Relaxed structures: Pb4SnS2Se3

In Pb4SnS2Se3, every Pb atom was replaced by Mg, Ge or Cd. Each began in the structure of Pb4SnS2Se3, and the atoms and the lattice relaxed within its symmetry.

Mg4SnS2Se3 (R-3m), relaxed in PBEsol (VASP):
{"group": "R-3m", "cell": {"a": 3.835, "c": 47.923}, "sites": [["Mg", "6c", 0, 0, 0.0937], ["Mg", "6c", 0, 0, 0.3004], ["S", "6c", 0, 0, 0.3966], ["Se", "3a", 0, 0, 0], ["Se", "6c", 0, 0, 0.2072], ["Sn", "3b", 0, 0, 0.5]]}

Ge4SnS2Se3 (R-3m), unstable to distortion according to a learned potential, relaxed in PBEsol (VASP):
{"group": "R-3m", "cell": {"a": 3.916, "c": 48.26}, "sites": [["Ge", "6c", 0, 0, 0.0945], ["Ge", "6c", 0, 0, 0.2999], ["S", "6c", 0, 0, 0.3973], ["Se", "3a", 0, 0, 0], ["Se", "6c", 0, 0, 0.2056], ["Sn", "3b", 0, 0, 0.5]]}

Cd4SnS2Se3 (R-3m), relaxed in PBEsol (VASP):
{"group": "R-3m", "cell": {"a": 3.963, "c": 48.587}, "sites": [["Cd", "6c", 0, 0, 0.0952], ["Cd", "6c", 0, 0, 0.3], ["S", "6c", 0, 0, 0.3987], ["Se", "3a", 0, 0, 0], ["Se", "6c", 0, 0, 0.2036], ["Sn", "3b", 0, 0, 0.5]]}

Cd4SnS2Se3 (R-3m), held on the lattice of Pb4SnS2Se3, relaxed in r2SCAN (VASP):
{"group": "R-3m", "cell": {"a": 4.288, "c": 52.534}, "sites": [["Cd", "6c", 0, 0, 0.0959], ["Cd", "6c", 0, 0, 0.3], ["S", "6c", 0, 0, 0.3984], ["Se", "3a", 0, 0, 0], ["Se", "6c", 0, 0, 0.2042], ["Sn", "3b", 0, 0, 0.5]]}

Cd4SnS2Se3 (R-3m), held on the lattice of Pb4SnS2Se3, relaxed in PBEsol (VASP):
{"group": "R-3m", "cell": {"a": 4.236, "c": 51.888}, "sites": [["Cd", "6c", 0, 0, 0.0955], ["Cd", "6c", 0, 0, 0.3001], ["S", "6c", 0, 0, 0.3991], ["Se", "3a", 0, 0, 0], ["Se", "6c", 0, 0, 0.2034], ["Sn", "3b", 0, 0, 0.5]]}
